Computed properties of SrSc2TiO6 (Imm2)

This crystal was modelled from BaSc2TiO6 (Pmn21; itself made from GdScO3 by substitution) by replacing Ba by Sr.

How was it computed?
We optimised the atoms and lattice with plane-wave PBEsol in VASP, keeping the symmetry. We then ran the hybrid HSE06 (VASP) and PBE+U (Quantum ESPRESSO; U = 2 eV on Ti 3d with atomic projectors) on the result. For comparison we relaxed it with the machine-learned potential MACE-MPA-0+D3(BJ).

Computing times, on virtual CPUs of a shared server
Method | k-points | One run
PBEsol (VASP) | 6×6×6 | not given
PBE+U (Quantum ESPRESSO) | 6×6×6 | 5.6 min on 1 CPU
r2SCAN (VASP) | 6×6×6 | not given
HSE06 (VASP) | 3×3×3 | not given
MACE-MPA-0+D3(BJ) | n/a | under 1 s on 1 CPU
One run is the wall time to compute the 10-atom cell from scratch, at fixed geometry with those k-points, plus any analysis of its bands, orbitals and charges, which differs between methods.

What does the calculation predict?
Band gap (eV): PBEsol gives 2.76, HSE06 gives 4.46, PBE+U gives 3.05
Formation energy (eV/atom): PBEsol gives −3.305, MACE-MPA-0+D3(BJ) gives −3.423
Volume per atom (Å³): PBEsol gives 12.24, MACE-MPA-0+D3(BJ) gives 12.47
Mean static permittivity: PBEsol gives 22.1
Bulk modulus (GPa): PBEsol gives 132, MACE-MPA-0+D3(BJ) gives 118
Harmonic-mean electron mass (m_e): PBEsol gives 3.462
Harmonic-mean hole mass (m_e): PBEsol gives 1.62

In PBEsol the gap is indirect; the valence edge is mainly O p; the conduction edge is mainly Ti d.

What is known of its stability?
At 0 K, PBEsol finds no imaginary vibration at the zone centre, though MACE-MPA-0+D3(BJ) finds it unstable, with imaginary vibration in a supercell of 80 atoms (down to 50i cm⁻¹).

Where are the atoms?
Orthorhombic, Imm2 (No. 44), with a = 5.818 Å, b = 7.820 Å, c = 5.380 Å
O 8e (0.213, 0.169, 0.461), 2a (0, 0, 0.974), 2b (1/2, 0, 0.151)
Sc 4d (0, 0.259, 0.746)
Ti 2a (0, 0, 0.316)
Sr 2b (0, 1/2, 0.223)

Sr has 5 O at 2.30 to 2.55 Å; Sc has 6 O at 1.95 to 2.37 Å; Ti has 5 O at 1.84 to 1.97 Å.